Relaxed structures: ScZr6N8

One point defect at a time was put into ScZr6N8: N vacancy (6-fold site); N vacancy (5-fold site); N interstitial. The perfect cell has 30 atoms. Its lattice was held, and the atoms relaxed.

ScZr6N8 (Fm-3m), relaxed in r2SCAN:
{"group": "Fm-3m", "cell": {"a": 9.078}, "sites": [["N", "8c", 0.25, 0.25, 0.25], ["N", "24e", 0, 0, 0.2407], ["Sc", "4a", 0, 0, 0], ["Zr", "24d", 0, 0.25, 0.25]]}

ScZr6N8 (Fm-3m), relaxed in PBEsol:
{"group": "Fm-3m", "cell": {"a": 9.016}, "sites": [["N", "8c", 0.25, 0.25, 0.25], ["N", "24e", 0, 0, 0.2413], ["Sc", "4a", 0, 0, 0], ["Zr", "24d", 0, 0.25, 0.25]]}

ScZr6N8 (started in Fm-3m), relaxed in r2SCAN+D3(BJ)-ATM:
{"group": "I4/mmm", "cell": {"a": 6.406, "c": 9.059}, "sites": [["N", "4d", 0, 0.5, 0.25], ["N", "4e", 0, 0, 0.2409], ["N", "8h", 0.2408, 0.2408, 0], ["Sc", "2a", 0, 0, 0], ["Zr", "4c", 0, 0.5, 0], ["Zr", "8f", 0.25, 0.25, 0.25]]}

A neutral N vacancy (6-fold site) in ScZr6N8 (Fm-3m), 30-atom cell, relaxed in r2SCAN:
{"group": "P-4m2", "cell": {"a": 6.419, "c": 9.078}, "sites": [["N", "1a", 0, 0, 0], ["N", "1c", 0.5, 0.5, 0.5], ["N", "1d", 0, 0, 0.5], ["N", "2g", 0, 0.5, 0.0096], ["N", "2g", 0, 0.5, 0.4905], ["N", "8l", 0.2421, 0.2605, 0.2493], ["Sc", "2g", 0, 0.5, 0.2483], ["Zr", "2e", 0, 0, 0.2522], ["Zr", "2f", 0.5, 0.5, 0.2571], ["Zr", "4h", 0.2443, 0.2443, 0], ["Zr", "4i", 0.2486, 0.2486, 0.5]]}

A neutral N vacancy (6-fold site) in ScZr6N8 (Fm-3m), 30-atom cell, relaxed in PBEsol:
{"group": "P-4m2", "cell": {"a": 6.375, "c": 9.016}, "sites": [["N", "1a", 0, 0, 0], ["N", "1c", 0.5, 0.5, 0.5], ["N", "1d", 0, 0, 0.5], ["N", "2g", 0, 0.5, 0.009], ["N", "2g", 0, 0.5, 0.491], ["N", "8l", 0.243, 0.2601, 0.2491], ["Sc", "2g", 0, 0.5, 0.2484], ["Zr", "2e", 0, 0, 0.2522], ["Zr", "2f", 0.5, 0.5, 0.2574], ["Zr", "4h", 0.2441, 0.2441, 0], ["Zr", "4i", 0.2485, 0.2485, 0.5]]}

A neutral N vacancy (6-fold site) in ScZr6N8 (Fm-3m), 30-atom cell, relaxed in r2SCAN+D3(BJ)-ATM:
{"group": "P-4m2", "cell": {"a": 6.406, "c": 9.059}, "sites": [["N", "1a", 0, 0, 0], ["N", "1c", 0.5, 0.5, 0.5], ["N", "1d", 0, 0, 0.5], ["N", "2g", 0, 0.5, 0.0094], ["N", "2g", 0, 0.5, 0.4907], ["N", "8l", 0.2423, 0.2604, 0.2494], ["Sc", "2g", 0, 0.5, 0.2483], ["Zr", "2e", 0, 0, 0.2521], ["Zr", "2f", 0.5, 0.5, 0.2569], ["Zr", "4h", 0.2444, 0.2444, 0], ["Zr", "4i", 0.2486, 0.2486, 0.5]]}

A neutral N vacancy (5-fold site) in ScZr6N8 (Fm-3m), 30-atom cell, relaxed in r2SCAN:
{"group": "P4mm", "cell": {"a": 6.419, "c": 9.078}, "sites": [["N", "1a", 0, 0, 0.7617], ["N", "1b", 0.5, 0.5, 0.2561], ["N", "1b", 0.5, 0.5, 0.7407], ["N", "2c", 0, 0.5, 0.2504], ["N", "2c", 0, 0.5, 0.75], ["N", "4d", 0.2401, 0.2401, 0.0008], ["N", "4d", 0.2593, 0.2593, 0.4979], ["Sc", "1a", 0, 0, 0.9984], ["Sc", "1b", 0.5, 0.5, 0.5042], ["Zr", "2c", 0, 0.5, 0.0016], ["Zr", "2c", 0, 0.5, 0.4983], ["Zr", "4d", 0.2499, 0.2499, 0.7508], ["Zr", "4d", 0.2598, 0.2598, 0.2498]]}

A neutral N vacancy (5-fold site) in ScZr6N8 (Fm-3m), 30-atom cell, relaxed in PBEsol:
{"group": "P4mm", "cell": {"a": 6.375, "c": 9.016}, "sites": [["N", "1a", 0, 0, 0.7613], ["N", "1b", 0.5, 0.5, 0.2555], ["N", "1b", 0.5, 0.5, 0.7414], ["N", "2c", 0, 0.5, 0.2503], ["N", "2c", 0, 0.5, 0.7501], ["N", "4d", 0.2406, 0.2406, 0.0009], ["N", "4d", 0.2586, 0.2586, 0.4979], ["Sc", "1a", 0, 0, 0.9978], ["Sc", "1b", 0.5, 0.5, 0.5041], ["Zr", "2c", 0, 0.5, 0.0017], ["Zr", "2c", 0, 0.5, 0.4982], ["Zr", "4d", 0.25, 0.25, 0.7506], ["Zr", "4d", 0.2595, 0.2595, 0.2501]]}

A neutral N vacancy (5-fold site) in ScZr6N8 (Fm-3m), 30-atom cell, relaxed in r2SCAN+D3(BJ)-ATM:
{"group": "P4mm", "cell": {"a": 6.406, "c": 9.059}, "sites": [["N", "1a", 0, 0, 0.7615], ["N", "1b", 0.5, 0.5, 0.2559], ["N", "1b", 0.5, 0.5, 0.7408], ["N", "2c", 0, 0.5, 0.2504], ["N", "2c", 0, 0.5, 0.7501], ["N", "4d", 0.2403, 0.2403, 0.0007], ["N", "4d", 0.2591, 0.2591, 0.498], ["Sc", "1a", 0, 0, 0.9984], ["Sc", "1b", 0.5, 0.5, 0.5042], ["Zr", "2c", 0, 0.5, 0.0018], ["Zr", "2c", 0, 0.5, 0.4981], ["Zr", "4d", 0.2499, 0.2499, 0.7508], ["Zr", "4d", 0.2596, 0.2596, 0.2498]]}

A neutral N interstitial in ScZr6N8 (Fm-3m), 30-atom cell, relaxed in r2SCAN:
31
Lattice="0 4.5391 -4.5391 0 4.5391 4.5391 9.0783 0 0" pbc="T T T"
N 5.881 4.539 -4.12
Zr 4.543 2.286 -2.27
N 0.058 4.539 -2.348
Zr 2.292 4.539 -2.256
Zr 6.875 4.539 -2.274
Zr 4.543 6.793 -2.27
N 4.456 4.539 -2.098
N 0.033 2.187 -0.007
Zr 6.772 2.198 -0.01
Zr 2.31 2.27 -0.003
N 4.532 2.385 -0.021
N 2.358 4.539 0.026
Sc 4.551 4.539 -0.008
N 6.745 4.539 -0.009
N 4.532 6.693 -0.021
Zr 2.31 6.808 -0.003
N 0.033 6.891 -0.007
Zr 6.772 6.88 -0.01
Zr 6.884 4.539 2.12
Zr 0.046 2.267 2.249
N 4.594 4.539 2.177
Zr 0.046 6.812 2.249
N 2.294 2.269 2.267
N 6.843 2.279 2.253
N 0.05 4.539 2.325
Zr 2.309 4.539 2.257
N 2.294 6.809 2.267
N 6.843 6.799 2.253
N 7.142 4.539 4.392
Sc 0.1 4.539 4.52
N 2.246 4.539 4.535

A neutral N interstitial in ScZr6N8 (Fm-3m), 30-atom cell, relaxed in PBEsol:
31
Lattice="0 4.5079 -4.5079 0 4.5079 4.5079 9.0158 0 0" pbc="T T T"
N 5.818 4.508 -4.143
Zr 4.515 2.267 -2.254
N 0.058 4.508 -2.324
Zr 6.808 4.508 -2.274
Zr 4.515 6.749 -2.254
Zr 2.279 4.508 -2.246
N 4.44 4.508 -2.094
N 0.03 2.183 -0.006
Zr 6.75 2.228 -0.009
Zr 2.289 2.256 -0.003
N 4.508 2.364 -0.02
N 2.339 4.508 0.021
Sc 4.518 4.508 -0.008
N 6.715 4.508 -0.008
N 4.508 6.652 -0.02
N 0.03 6.833 -0.006
Zr 2.289 6.759 -0.003
Zr 6.75 6.788 -0.009
Zr 6.821 4.508 2.139
Zr 0.045 2.249 2.237
N 6.794 2.261 2.239
Zr 2.291 4.508 2.245
N 4.557 4.508 2.166
Zr 0.045 6.767 2.237
N 6.794 6.755 2.239
N 2.28 2.254 2.251
N 0.047 4.508 2.307
N 2.28 6.762 2.251
N 7.083 4.508 4.388
Sc 0.091 4.508 4.492
N 2.235 4.508 4.503

A neutral N interstitial in ScZr6N8 (Fm-3m), 30-atom cell, relaxed in r2SCAN+D3(BJ)-ATM:
31
Lattice="0 4.5296 -4.5296 0 4.5296 4.5296 9.0593 0 0" pbc="T T T"
N 5.862 4.53 -4.112
Zr 4.534 2.281 -2.265
N 0.057 4.53 -2.343
Zr 2.288 4.53 -2.251
Zr 6.859 4.53 -2.273
Zr 4.534 6.778 -2.265
N 4.448 4.53 -2.093
N 0.03 2.184 -0.007
Zr 6.76 2.201 -0.011
Zr 2.306 2.266 -0.002
N 4.525 2.38 -0.021
N 2.351 4.53 0.026
Sc 4.542 4.53 -0.007
N 6.734 4.53 -0.01
N 4.525 6.68 -0.021
Zr 2.306 6.794 -0.002
N 0.03 6.875 -0.007
Zr 6.76 6.859 -0.011
Zr 6.869 4.53 2.12
Zr 0.047 2.262 2.244
N 6.83 2.275 2.248
N 4.585 4.53 2.175
Zr 0.047 6.798 2.244
N 6.83 6.784 2.248
N 2.29 2.265 2.262
N 0.05 4.53 2.32
Zr 2.305 4.53 2.253
N 2.29 6.794 2.262
N 7.121 4.53 4.38
Sc 0.098 4.53 4.511
N 2.243 4.53 4.526
